Relaxed structures: WGe2

One point defect at a time was put into WGe2: Ge vacancy; W-on-Ge antisite; B interstitial. The perfect cell has 27 atoms. Its lattice was held, and the atoms relaxed.

A neutral Ge vacancy in WGe2 (I4/mmm), 27-atom cell, relaxed in PBEsol (GPAW):
{"group": "I4mm", "cell": {"a": 9.918, "c": 8.197}, "sites": [["Ge", "2a", 0, 0, 0.378], ["Ge", "8c", 0.1575, 0.1575, 0.8302], ["Ge", "8c", 0.1647, 0.1647, 0.1666], ["Ge", "8d", 0, 0.3279, 0.6611], ["Ge", "8d", 0, 0.3347, 0.3343], ["W", "2a", 0, 0, 0.0115], ["W", "8c", 0.1742, 0.1742, 0.4952], ["W", "8d", 0, 0.3352, 0.9996]]}

A neutral W-on-Ge antisite in WGe2 (I4/mmm), 27-atom cell, relaxed in PBEsol (GPAW):
{"group": "I4mm", "cell": {"a": 9.918, "c": 8.197}, "sites": [["Ge", "2a", 0, 0, 0.3364], ["Ge", "8c", 0.165, 0.165, 0.8353], ["Ge", "8c", 0.1673, 0.1673, 0.1622], ["Ge", "8d", 0, 0.333, 0.3375], ["Ge", "8d", 0, 0.3344, 0.6666], ["W", "2a", 0, 0, 0.6599], ["W", "2a", 0, 0, 0.9898], ["W", "8c", 0.1658, 0.1658, 0.4995], ["W", "8d", 0, 0.3338, 0.0024]]}

A neutral B interstitial in WGe2 (I4/mmm), 27-atom cell, relaxed in PBEsol (GPAW):
{"group": "I-4m2", "cell": {"a": 9.918, "c": 8.197}, "sites": [["B", "2b", 0, 0, 0.5], ["Ge", "4f", 0, 0.5, 0.0851], ["Ge", "8i", 0, 0.1655, 0.0864], ["Ge", "8i", 0, 0.1918, 0.4113], ["Ge", "16j", 0.1639, 0.3294, 0.9108], ["W", "2d", 0, 0.5, 0.75], ["W", "8h", 0.1668, 0.3332, 0.25], ["W", "8i", 0, 0.1637, 0.7436]]}
